Relaxed structures: Ag2PdO2

One point defect at a time was put into Ag2PdO2: O vacancy; Ag vacancy. The perfect cell has 35 atoms. Its lattice was held, and the atoms relaxed.

Ag2PdO2 (C2/m), relaxed in r2SCAN:
{"group": "C2/m", "cell": {"a": 10.015, "b": 2.996, "c": 5.103, "beta": 117.81}, "sites": [["Ag", "4i", 0.1785, 0, 0.7318], ["O", "4i", 0.0997, 0.5, 0.2932], ["Pd", "2a", 0, 0, 0]]}

Ag2PdO2 (C2/m), relaxed in PBEsol:
{"group": "C2/m", "cell": {"a": 9.975, "b": 2.986, "c": 5.082, "beta": 119.1}, "sites": [["Ag", "4i", 0.1755, 0, 0.7326], ["O", "4i", 0.1061, 0.5, 0.2936], ["Pd", "2a", 0, 0, 0]]}

A neutral O vacancy in Ag2PdO2 (C2/m), 35-atom cell, relaxed in r2SCAN:
34
Lattice="-2.3701 -5.9918 4.5194 -7.6446 0 -4.4955 7.3775 -1.4979 -4.5313" pbc="T T T"
O -2.954 -3.008 -5.846
Ag 0.191 -1.51 -5.757
Ag -0.229 -4.518 -5.704
Pd -2.657 -4.501 -4.518
Pd 2.343 -2.89 -4.53
Pd -2.632 -1.493 -4.539
Ag -5.102 -4.5 -3.31
Ag -0.091 -2.993 -3.314
Ag 4.977 -1.498 -3.328
O -2.335 -6.013 -3.2
O 2.646 -4.508 -3.191
O -2.368 -2.998 -3.198
O -7.329 -1.491 -3.19
Ag -5.026 -1.461 -3.163
O 2.683 -1.494 -3.202
Ag -0.029 -6.035 -3.139
O 4.7 -5.997 -1.35
O -5.294 -5.976 -1.344
Ag 2.406 -6 -1.254
O -0.347 -4.522 -1.304
O -5.345 -2.945 -1.309
O -0.305 -1.521 -1.336
Ag -2.612 -4.501 -1.215
Ag 2.422 -2.978 -1.184
Ag -2.602 -1.473 -1.238
Ag -7.55 -5.973 -1.108
Pd -0.024 -6.084 -0.004
Pd -5.028 -4.464 -0.012
Pd -0.011 -3.017 -0.001
Pd 0.009 -0.012 -0.028
Ag -2.445 -6.008 1.197
Ag -2.463 -2.992 1.188
O -4.711 -5.977 1.299
O 0.277 -4.475 1.35

A neutral O vacancy in Ag2PdO2 (C2/m), 35-atom cell, relaxed in PBEsol:
34
Lattice="-2.4109 -5.9714 4.4736 -7.5636 0 -4.3386 7.3982 -1.4928 -4.5411" pbc="T T T"
O -2.943 -2.998 -5.719
Ag -0.2 -4.527 -5.581
Ag 0.188 -1.509 -5.639
Pd 2.386 -2.882 -4.506
Pd -2.605 -4.486 -4.412
Pd -2.563 -1.49 -4.438
Ag -0.013 -2.987 -3.255
Ag 5.019 -1.489 -3.35
Ag -5.04 -4.493 -3.212
O 2.707 -4.485 -3.178
O 2.77 -1.493 -3.2
O -2.243 -5.991 -3.118
Ag 0.034 -6.039 -3.061
O -2.258 -2.989 -3.118
O -7.222 -1.482 -3.052
Ag -4.944 -1.453 -3.033
O 4.642 -5.973 -1.386
O -5.307 -5.961 -1.271
Ag 2.391 -5.977 -1.274
O -0.387 -4.499 -1.282
O -0.339 -1.516 -1.313
Ag -2.615 -4.478 -1.164
O -5.389 -2.947 -1.233
Ag 2.395 -2.948 -1.174
Ag -2.602 -1.451 -1.205
Ag -7.522 -5.962 -0.978
Pd -0.012 -6.066 -0.024
Pd -5.007 -4.453 0.039
Pd -0.021 -3.005 0.005
Pd 0.011 -0.01 -0.028
Ag -2.389 -5.973 1.205
Ag -2.455 -2.959 1.178
O -4.608 -5.957 1.316
O 0.283 -4.471 1.33

A neutral Ag vacancy in Ag2PdO2 (C2/m), 35-atom cell, relaxed in r2SCAN:
34
Lattice="-2.3701 -5.9918 4.5194 -7.6446 0 -4.4955 7.3775 -1.4979 -4.5313" pbc="T T T"
O -2.936 -2.978 -5.824
O 2.258 -1.51 -5.829
Ag -0.236 -4.354 -5.743
Pd -2.628 -7.487 -4.49
Pd -2.645 -4.479 -4.506
Pd 2.392 -2.992 -4.514
Pd -2.642 -1.485 -4.505
Ag -0.107 -5.962 -3.311
Ag -5.101 -4.479 -3.288
Ag -0.037 -2.964 -3.315
Ag 5.001 -1.531 -3.283
Ag -5.089 -1.441 -3.288
O -2.37 -5.962 -3.202
O 2.62 -4.498 -3.176
O -2.299 -2.981 -3.198
O -7.347 -1.533 -3.212
O 2.737 -1.505 -3.196
O -5.293 -5.975 -1.304
O 4.691 -5.981 -1.31
O -0.347 -4.533 -1.309
O -5.352 -2.989 -1.289
O -0.282 -1.489 -1.325
Ag 2.431 -6.027 -1.199
Ag -7.579 -5.944 -1.199
Ag -2.61 -4.626 -1.227
Ag 2.432 -2.976 -1.199
Ag -2.566 -1.539 -1.209
Pd 0.012 -6.011 0.001
Pd -5.024 -4.487 0.021
Pd -0.018 -3.009 -0.018
Ag -2.407 -6.051 1.194
Ag -2.467 -3.062 1.196
O -4.659 -5.981 1.321
O 0.239 -4.493 1.322

A neutral Ag vacancy in Ag2PdO2 (C2/m), 35-atom cell, relaxed in PBEsol:
34
Lattice="-2.4109 -5.9714 4.4736 -7.5636 0 -4.3386 7.3982 -1.4928 -4.5411" pbc="T T T"
Pd -0.171 -1.487 -8.84
O -2.893 -2.958 -5.702
O 2.103 -1.51 -5.735
Ag -0.18 -4.385 -5.646
Pd 2.421 -2.99 -4.474
Pd -2.565 -4.459 -4.405
Pd -2.59 -1.479 -4.393
Ag -0.031 -5.94 -3.261
Ag 0.033 -2.941 -3.279
Ag 4.991 -1.524 -3.325
Ag -4.981 -4.472 -3.185
O 2.758 -4.49 -3.171
O 2.766 -1.509 -3.165
Ag -5.01 -1.43 -3.182
O -2.268 -5.931 -3.108
O -2.18 -2.967 -3.116
O -7.238 -1.535 -3.062
O 4.634 -5.962 -1.33
O -0.359 -4.518 -1.295
O -0.336 -1.474 -1.288
O -5.334 -5.969 -1.224
Ag 2.4 -5.985 -1.212
Ag -2.593 -4.574 -1.172
O -5.349 -2.986 -1.225
Ag 2.427 -2.966 -1.2
Ag -2.579 -1.532 -1.159
Ag -7.585 -5.922 -1.094
Pd -0.003 -5.995 -0.001
Pd 0.002 -2.999 -0.021
Pd -4.992 -4.478 0.068
Ag -2.397 -6.031 1.196
Ag -2.408 -3.052 1.2
O 0.337 -4.483 1.283
O -4.614 -5.957 1.365
